Monoclinic C14F8S2 from first principles

C14F8S2 was modelled from C14H8S2 (P21/c) by replacing H by F.

How was it computed?
The geometry is from HSE06+D3 (VASP, 520 eV cutoff) under symmetry constraints. Values from r2SCAN+D3(BJ) (our DFT code) follow a separate relaxation.

Computing times, on virtual CPUs of a shared AMD EPYC server
Method | k-points | One run
HSE06+D3 (VASP) | 2×3×2 | not given
r2SCAN+D3(BJ) (our DFT code) | 2×4×3 | 79 s on 2 CPUs
B3PW91 (VASP) | 1×2×2 | not given
One run is the wall time to compute the 48-atom cell from scratch, at fixed geometry with those k-points, plus any analysis of its bands, orbitals and charges, which differs between methods. Semilocal runs correct the energies, forces and stresses of HSE06+D3 (VASP) for a coarse k-mesh, and a single run's time leaves them out.

The formation energy's elemental references include diamond-cubic C and the S8 molecule. HSE06+D3 (VASP): In tests on layered crystals, this functional mostly had a layer's own lattice within 1%, but put the layers 2 to 3% too far apart. The HSE06+D3 k-mesh is coarse, which can put its gap about 0.05 eV off.

Where are the atoms?
data_C14F8S2
_symmetry_space_group_name_H-M 'P21/c'
_symmetry_Int_Tables_number 14
_cell_length_a 12.348
_cell_length_b 6.373
_cell_length_c 8.293
_cell_angle_alpha 90
_cell_angle_beta 99.29
_cell_angle_gamma 90
loop_
_atom_site_label
_atom_site_fract_x
_atom_site_fract_y
_atom_site_fract_z
F1 0.3052 0.9012 0.0864
F2 0.9086 0.1873 0.0162
F3 0.0314 0.0531 0.3291
F4 0.1859 0.3396 0.278
C1 0.4743 0.5873 0.025
C2 0.3258 0.1161 0.4079
C3 0.6422 0.4245 0.0131
C4 0.277 0.7181 0.0116
C5 0.8321 0.3253 0.0407
C6 0.1371 0.015 0.3805
C7 0.2159 0.1597 0.3557
S1 0.4355 0.2721 0.3803

What is known of its stability?
At 0 K, rVV10 in our DFT code finds no imaginary vibration at the zone centre.

What does the calculation predict?
Property | HSE06+D3 | r2SCAN+D3(BJ)
Band gap (eV) | 3.67 | 2.96
Formation energy (eV/atom) | n/a | −0.607
Volume per atom (Å³) | 13.42 | 12.88
Harmonic-mean electron mass (m_e) | n/a | 4.367

In HSE06+D3 the valence edge is mainly C p and S p; the conduction edge is mainly C p. Local-orbital LDA in the program CP2K disagrees on the harmonic-mean electron mass, giving 2.927 m_e. LMBJ in the program VASP has no result, as it failed a test of convergence. The machine-learned potential SevenNet-l3i5+D3(BJ) has no result, as it relaxes the crystal to another structure.